PtAg5 (Cmmm)

This crystal was modelled from PtAu5 (Cmmm) by replacing Au by Ag.

Structure relaxed by PBEsol in our DFT code. Relaxed separately: the hybrid HSE06 (our DFT code), the machine-learned potential SevenNet-l3i5 and r2SCAN (our DFT code).

Computing times, on virtual CPUs of a shared AMD EPYC server
Method | k-points | One run
PBEsol (our DFT code) | 9×9×9 | 44 s on 1 CPU
r2SCAN (our DFT code) | 9×9×9 | 42 s on 1 CPU
mBEEF (VASP) | 9×9×9 | not given
HSE06 (our DFT code) | 7×7×7 | 37 s on 6 CPUs
SevenNet-l3i5 | n/a | under 1 s on 1 CPU
One run is the wall time to compute the 6-atom cell from scratch, at fixed geometry with those k-points, plus any analysis of its bands, orbitals and charges, which differs between methods.

HSE06 tends to make a metal's bands too wide and its moments too large, so a GGA is often nearer to measurement. The density of states is a broadened average over interpolated bands, and can be 20% or more from the value at the Fermi level itself.

{"space_group": "Cmmm (No. 65)", "abc_angstrom": [4.058, 11.989, 4.016], "angles": [90, 90, 90], "sites": [["Pt", "2a", 0, 0, 0], ["Ag", "2c", 0, 0.5, 0.5], ["Ag", "4i", 0, 0.3343, 0], ["Ag", "4j", 0, 0.1651, 0.5]]}

Formation energy (eV/atom): PBEsol gives 0.004, HSE06 gives −0.019, SevenNet-l3i5 gives 0.022, r2SCAN gives −0.019
Volume per atom (Å³): PBEsol gives 16.28, HSE06 gives 17.13, SevenNet-l3i5 gives 17.55, r2SCAN gives 16.84
Bulk modulus (GPa): PBEsol gives 141, SevenNet-l3i5 gives 115, r2SCAN gives 123
Density of states at E_F (states/eV per atom): PBEsol gives 0.27, HSE06 gives 0.23, r2SCAN gives 0.25
Shear modulus (GPa): PBEsol gives 43, SevenNet-l3i5 gives 33, r2SCAN gives 36
Debye temperature from elasticity (K): PBEsol gives 247, SevenNet-l3i5 gives 218, r2SCAN gives 226
Highest phonon at Γ (cm⁻¹): PBEsol gives 184, HSE06 gives 166, SevenNet-l3i5 gives 160, r2SCAN gives 172

It has no band gap in PBEsol. It has none in HSE06 either.

At 0 K, PBEsol finds no imaginary vibration at the zone centre.